Relaxed structures: Sn3S2Se4

The amount of Cl in Sn3S2Se4 was varied, by putting it in place of one S atom (site 2 of 2) in cells of 36 and 18 atoms. In each cell the atoms and the lattice relaxed.

Cl substituting for S (site 2 of 2) in Sn3S2Se4 (P3m1), 12.5% Cl, relaxed in PBE+D3(BJ) (VASP):
{"group": "P3m1", "cell": {"a": 7.59, "c": 18.002}, "sites": [["Cl", "1a", 0, 0, 0.0864], ["S", "1a", 0, 0, 0.7528], ["S", "3d", 0.0047, 0.5024, 0.0826], ["S", "3d", 0.5007, 0.0015, 0.7528], ["Se", "1a", 0, 0, 0.4218], ["Se", "1b", "1/3", "2/3", 0.2432], ["Se", "1b", "1/3", "2/3", 0.5836], ["Se", "1b", "1/3", "2/3", 0.9044], ["Se", "3d", 0.0009, 0.5004, 0.4223], ["Se", "3d", 0.3315, 0.1658, 0.9138], ["Se", "3d", 0.3324, 0.1662, 0.5831], ["Se", "3d", 0.3345, 0.1672, 0.2434], ["Sn", "1c", "2/3", "1/3", 0.0039], ["Sn", "1c", "2/3", "1/3", 0.3333], ["Sn", "1c", "2/3", "1/3", 0.6713], ["Sn", "3d", 0.1665, 0.333, 0.6722], ["Sn", "3d", 0.1668, 0.3335, 0.3324], ["Sn", "3d", 0.1743, 0.3487, 0.9972]]}

Cl substituting for S (site 2 of 2) in Sn3S2Se4 (P3m1), 25% Cl, spin-polarized, relaxed in PBE+D3(BJ) (VASP):
18
Lattice="1.9053 -3.3001 0 -3.8106 0 0 0 0 -35.636" pbc="T T T"
Sn -1.905 -1.1 -35.37
Se 0 -2.2 -33.799
S 0 0 -31.153
Sn -1.905 -1.1 -29.695
Se 0 -2.2 -28.101
Se 0 0 -25.292
Sn -1.905 -1.1 -23.685
Se 0 -2.2 -22.089
S 0 0 -19.339
Sn -1.905 -1.1 -17.896
Se 0 -2.2 -16.307
S 0 0 -13.532
Sn -1.905 -1.1 -12.09
Se 0 -2.2 -10.497
Se 0 0 -7.655
Sn -1.905 -1.1 -6.047
Se 0 -2.2 -4.448
Cl 0 0 -1.544
